Relaxed structures: Ti4IrCu

Films of Ti4IrCu with (110) faces were cut to different thicknesses. Each has the bulk's composition, and bare surfaces. The in-plane lattice was held at the bulk's, and all atoms relaxed.

The (110) surface of Ti4IrCu (P4/mmm), 4.2 Å film, relaxed in r2SCAN:
12
Lattice="10.1409 0 0 0 4.2602 0 0 0 15.1172" pbc="T T F"
Ti 1.486 0 6.462
Ti 8.655 0 6.462
Ir 0 2.13 6.603
Cu 5.07 0 6.7
Ti 3.346 2.13 6.67
Ti 6.795 2.13 6.67
Ti 3.346 0 8.447
Ti 6.795 0 8.447
Cu 5.07 2.13 8.418
Ir 0 0 8.514
Ti 1.486 2.13 8.655
Ti 8.655 2.13 8.655

The (110) surface of Ti4IrCu (P4/mmm), 4.2 Å film, relaxed in PBEsol:
12
Lattice="10.0294 0 0 0 4.2344 0 0 0 15.1172" pbc="T T F"
Ti 1.494 0 6.474
Ti 8.536 0 6.474
Ir 0 2.117 6.609
Cu 5.015 0 6.671
Ti 3.317 2.117 6.676
Ti 6.713 2.117 6.676
Ti 3.317 0 8.441
Ti 6.713 0 8.441
Cu 5.015 2.117 8.446
Ir 0 0 8.508
Ti 1.494 2.117 8.643
Ti 8.536 2.117 8.643

The (110) surface of Ti4IrCu (P4/mmm), 4.2 Å film, relaxed in r2SCAN+SOC:
12
Lattice="10.1488 0 0 0 4.2589 0 0 0 15.1172" pbc="T T F"
Ti 1.484 0 6.462
Ti 8.664 0 6.462
Ir 0 2.129 6.601
Cu 5.074 0 6.705
Ti 3.345 2.129 6.671
Ti 6.804 2.129 6.671
Ti 3.345 0 8.447
Ti 6.804 0 8.447
Cu 5.074 2.129 8.413
Ir 0 0 8.516
Ti 1.484 2.129 8.655
Ti 8.664 2.129 8.655

The (110) surface of Ti4IrCu (P4/mmm), 6.4 Å film, relaxed in r2SCAN:
18
Lattice="10.1409 0 0 0 4.2602 0 0 0 17.2343" pbc="T T F"
Ti 1.451 0 6.41
Ti 8.69 0 6.41
Ir 0 2.13 6.591
Ti 3.451 2.13 6.624
Ti 6.69 2.13 6.624
Cu 5.07 0 6.726
Ir 0 0 8.617
Ti 3.323 0 8.617
Ti 6.818 0 8.617
Ti 1.6 2.13 8.617
Cu 5.07 2.13 8.617
Ti 8.541 2.13 8.617
Cu 5.07 0 10.509
Ir 0 2.13 10.643
Ti 3.451 2.13 10.61
Ti 6.69 2.13 10.61
Ti 1.451 0 10.824
Ti 8.69 0 10.824

The (110) surface of Ti4IrCu (P4/mmm), 6.4 Å film, relaxed in PBEsol:
18
Lattice="10.0294 0 0 0 4.2344 0 0 0 17.2343" pbc="T T F"
Ti 1.45 0 6.425
Ti 8.579 0 6.425
Ir 0 2.117 6.604
Ti 3.41 2.117 6.623
Ti 6.619 2.117 6.623
Cu 5.015 0 6.734
Ir 0 0 8.617
Ti 3.287 0 8.617
Ti 6.743 0 8.617
Ti 1.596 2.117 8.617
Cu 5.015 2.117 8.617
Ti 8.434 2.117 8.617
Cu 5.015 0 10.5
Ir 0 2.117 10.63
Ti 3.41 2.117 10.612
Ti 6.619 2.117 10.612
Ti 1.45 0 10.809
Ti 8.579 0 10.809

The (110) surface of Ti4IrCu (P4/mmm), 6.4 Å film, relaxed in r2SCAN+SOC:
18
Lattice="10.1488 0 0 0 4.2589 0 0 0 17.2343" pbc="T T F"
Ti 1.452 0 6.412
Ti 8.696 0 6.412
Ir 0 2.129 6.593
Ti 3.454 2.129 6.624
Ti 6.695 2.129 6.624
Cu 5.074 0 6.727
Ir 0 0 8.617
Ti 3.325 0 8.617
Ti 6.824 0 8.617
Ti 1.602 2.129 8.617
Cu 5.074 2.129 8.617
Ti 8.546 2.129 8.617
Cu 5.074 0 10.507
Ir 0 2.129 10.641
Ti 3.454 2.129 10.611
Ti 6.695 2.129 10.611
Ti 1.452 0 10.822
Ti 8.696 0 10.822

The (110) surface of Ti4IrCu (P4/mmm), 8.5 Å film, relaxed in r2SCAN:
24
Lattice="10.1409 0 0 0 4.2602 0 0 0 19.3515" pbc="T T F"
Ti 1.455 0 6.417
Ti 8.686 0 6.417
Ir 0 2.13 6.586
Ti 3.482 2.13 6.631
Ti 6.659 2.13 6.631
Cu 5.07 0 6.675
Ir 0 0 8.597
Ti 3.354 0 8.581
Ti 6.787 0 8.581
Ti 1.612 2.13 8.583
Cu 5.07 2.13 8.631
Ti 8.528 2.13 8.583
Cu 5.07 0 10.721
Ti 1.612 0 10.769
Ti 8.528 0 10.769
Ir 0 2.13 10.754
Ti 3.354 2.13 10.771
Ti 6.787 2.13 10.771
Ti 3.482 0 12.72
Ti 6.659 0 12.72
Cu 5.07 2.13 12.677
Ir 0 0 12.766
Ti 1.455 2.13 12.935
Ti 8.686 2.13 12.935

The (110) surface of Ti4IrCu (P4/mmm), 8.5 Å film, relaxed in PBEsol:
24
Lattice="10.0294 0 0 0 4.2344 0 0 0 19.3515" pbc="T T F"
Ti 1.454 0 6.437
Ti 8.576 0 6.437
Ir 0 2.117 6.6
Ti 3.443 2.117 6.643
Ti 6.587 2.117 6.643
Cu 5.015 0 6.694
Ir 0 0 8.61
Ti 3.315 0 8.583
Ti 6.715 0 8.583
Ti 1.602 2.117 8.587
Ti 8.427 2.117 8.587
Cu 5.015 2.117 8.661
Cu 5.015 0 10.69
Ir 0 2.117 10.742
Ti 1.602 0 10.764
Ti 8.427 0 10.764
Ti 3.315 2.117 10.768
Ti 6.715 2.117 10.768
Ti 3.443 0 12.708
Ti 6.587 0 12.708
Cu 5.015 2.117 12.657
Ir 0 0 12.752
Ti 1.454 2.117 12.914
Ti 8.576 2.117 12.914

The (110) surface of Ti4IrCu (P4/mmm), 8.5 Å film, relaxed in r2SCAN+SOC:
24
Lattice="10.1488 0 0 0 4.2589 0 0 0 19.3515" pbc="T T F"
Ti 1.457 0 6.421
Ti 8.691 0 6.421
Ir 0 2.129 6.589
Ti 3.483 2.129 6.63
Ti 6.666 2.129 6.63
Cu 5.074 0 6.679
Ir 0 0 8.598
Ti 3.358 0 8.582
Ti 6.791 0 8.582
Ti 1.614 2.129 8.585
Cu 5.074 2.129 8.629
Ti 8.534 2.129 8.585
Cu 5.074 0 10.722
Ti 1.614 0 10.767
Ti 8.534 0 10.767
Ir 0 2.129 10.753
Ti 3.358 2.129 10.769
Ti 6.791 2.129 10.769
Ti 3.483 0 12.721
Ti 6.666 0 12.721
Cu 5.074 2.129 12.672
Ir 0 0 12.762
Ti 1.457 2.129 12.93
Ti 8.691 2.129 12.93
